Co2ZnGa (I4/mmm)

Co2ZnGa was modelled from Fe2ZnGa (I4/mmm) by replacing Fe by Co.

Method
Structure relaxed by PBEsol in our DFT code. Also run on that structure: the hybrid HSE06 (our DFT code) and r2SCAN (VASP). Relaxed separately: the machine-learned potential PET-OMat-S.

Computing times, on virtual CPUs of a shared AMD EPYC server
Method | k-points | One run
PBEsol (our DFT code) | 9×9×2 | 76 s on 1 CPU
r2SCAN (VASP) | 9×9×2 | not given
HSE06 (our DFT code) | 9×9×2 | 74 s on 16 CPUs
HISS (our DFT code) | 9×9×2 | 54 s on 16 CPUs
PET-OMat-S | n/a | under 1 s on 1 CPU
PBEsol+DMFT (w2dynamics) | 10×10×10 | not given
One run is the wall time to compute the 16-atom cell from scratch, at fixed geometry with those k-points, plus any analysis of its bands, orbitals and charges, which differs between methods. DMFT's k-points and times are for primitive cells, which can have fewer atoms, and one run covers its bands and all the iterations of its loop.

HSE06 tends to make a metal's bands too wide and its moments too large, so a GGA is often nearer to measurement. The density of states is a broadened average over interpolated bands, and can be 20% or more from the value at the Fermi level itself. Bulk Co2ZnGa was computed with one antiparallel order, which can lower its symmetry. At its relaxed geometry under PBEsol, the parallel order ends within 15 meV per magnetic atom, so the true order is left open.

Structure
The crystal is tetragonal, I4/mmm (No. 139), with a = 3.496 Å, c = 15.458 Å. Its sites are Co 4c (0, 1/2, 0), 4e (0, 0, 0.1205); Zn 4d (0, 1/2, 1/4); Ga 4e (0, 0, 0.3872).

Stability
At 0 K, PBEsol finds no imaginary vibration at the zone centre.

Properties
Property | Method and value
Formation energy (eV/atom) | PBEsol gives −0.083, PET-OMat-S gives −0.066
Volume per atom (Å³) | PBEsol gives 11.81, PET-OMat-S gives 12.39
Bulk modulus (GPa) | PBEsol gives 163, PET-OMat-S gives 135
Density of states within 0.4 eV of E_F (states/eV per atom) | PBEsol gives 1.02, HSE06 gives 0.21, r2SCAN gives 0.50
Shear modulus (GPa) | PBEsol gives 41, PET-OMat-S gives 43

It has no band gap in PBEsol, and the states at the Fermi level are mainly Co d. It has none in HSE06 or HISS either. Dynamical mean-field theory (PBEsol+DMFT in w2dynamics; U = 7.3 eV and J = 0.88 eV on Co d) describes the paramagnet at 600 K. Such results depend on U and J. The paramagnet is a Fermi liquid. It has a mass enhancement of 2.2 and unscreened d moments of up to 0.8 μB.